Relaxed structures: HfZr2TiO8

One point defect at a time was put into HfZr2TiO8: O vacancy (3-fold site); Hf-on-Zr antisite (8-fold site); Ti interstitial. The perfect cell has 24 atoms. Its lattice was held, and the atoms relaxed.

A neutral O vacancy (3-fold site) in HfZr2TiO8 (I-4), 24-atom cell, relaxed in r2SCAN (VASP):
23
Lattice="-2.5137 2.5137 5.2185 2.5137 -2.5137 5.2185 5.0274 5.0274 0" pbc="T T T"
Hf 4.994 4.987 0.032
O 1.438 1.013 0.899
O 3.548 3.992 1.008
Zr 2.498 5.013 2.635
Ti 0.018 2.524 2.662
Ti 4.985 2.464 2.677
O 1.314 1.455 3.531
O 3.868 3.629 3.627
O 3.648 6.182 4.206
O 1.462 -1.091 4.256
O 1.487 3.964 4.273
Zr 4.973 0.026 5.186
Hf 2.553 2.455 5.168
Zr 5.009 4.991 5.25
O 1.031 1.489 6.102
O 3.949 3.536 6.222
O 3.592 1.085 6.767
O 1.394 -1.086 6.893
O 3.609 6.118 6.861
O 1.345 3.901 6.97
Zr -0.028 2.48 7.767
O 1.478 1.318 8.733
O 3.629 3.852 8.845

A neutral Hf-on-Zr antisite (8-fold site) in HfZr2TiO8 (I-4), 24-atom cell, relaxed in r2SCAN (VASP):
24
Lattice="-2.5137 2.5137 5.2185 2.5137 -2.5137 5.2185 5.0274 5.0274 0" pbc="T T T"
O 1.464 1.024 0.965
O 3.582 3.984 0.97
Ti 0 2.514 2.615
Zr 2.514 5.027 2.612
O 1.126 1.375 3.554
O 3.913 3.639 3.576
O 1.489 -1.049 4.25
O 3.538 1.049 4.25
O 1.471 3.958 4.252
O 3.557 6.096 4.252
Hf 2.513 -2.508 5.218
Zr 0.005 0.002 5.219
Zr 5.022 -0.002 5.219
Hf 2.515 2.508 5.218
O 1.05 1.49 6.183
O 3.959 3.557 6.188
O 1.389 -1.115 6.862
O 3.638 1.115 6.862
O 1.375 3.902 6.883
O 3.653 6.152 6.883
Hf 0 2.514 7.825
Ti 2.514 5.027 7.823
O 1.388 1.139 8.772
O 3.628 3.902 8.794

A neutral Ti interstitial in HfZr2TiO8 (I-4), 24-atom cell, relaxed in r2SCAN (VASP):
25
Lattice="-2.5137 2.5137 5.2185 2.5137 -2.5137 5.2185 5.0274 5.0274 0" pbc="T T T"
Zr 2.514 2.514 0.184
O 1.297 1.053 1.053
O 3.73 3.975 1.053
Zr 2.375 -0.018 2.606
Ti 0.003 2.428 2.615
Ti 5.025 2.6 2.615
Zr 2.652 5.046 2.606
O 1.182 1.398 3.672
O 3.845 3.629 3.672
O 3.686 1.049 4.129
O 1.341 3.978 4.129
O 1.358 -1.097 4.2
O 3.67 6.124 4.2
Hf 2.514 2.514 4.987
Zr 0 0 5.35
O 1.186 1.515 6.26
O 3.841 3.513 6.26
O 1.283 -1.047 6.792
O 3.714 1.074 6.829
O 1.313 3.953 6.829
O 3.745 6.075 6.792
Ti 2.514 2.514 7.838
O 1.313 1.079 8.833
O 3.715 3.948 8.833
Hf 0 0 10.307

A neutral Ti interstitial in HfZr2TiO8 (I-4), 24-atom cell, relaxed in PBEsol (VASP):
25
Lattice="-2.5052 2.5052 5.1802 2.5052 -2.5052 5.1802 5.0103 5.0103 0" pbc="T T T"
Zr 2.505 2.505 0.174
O 1.295 1.067 1.069
O 3.715 3.943 1.069
Zr 2.361 -0.023 2.589
Ti 0.008 2.423 2.605
Ti 5.002 2.588 2.605
Zr 2.649 5.033 2.589
O 1.172 1.377 3.672
O 3.838 3.633 3.672
O 3.692 1.062 4.058
O 1.319 3.948 4.058
O 1.344 -1.113 4.151
O 3.666 6.123 4.151
Hf 2.505 2.505 4.959
Zr 0 0 5.312
O 1.177 1.498 6.244
O 3.834 3.513 6.244
O 1.3 -1.056 6.72
O 3.679 1.092 6.744
O 1.332 3.919 6.744
O 3.71 6.066 6.72
Ti 2.505 2.505 7.771
O 1.318 1.097 8.788
O 3.692 3.913 8.788
Hf 0 0 10.251
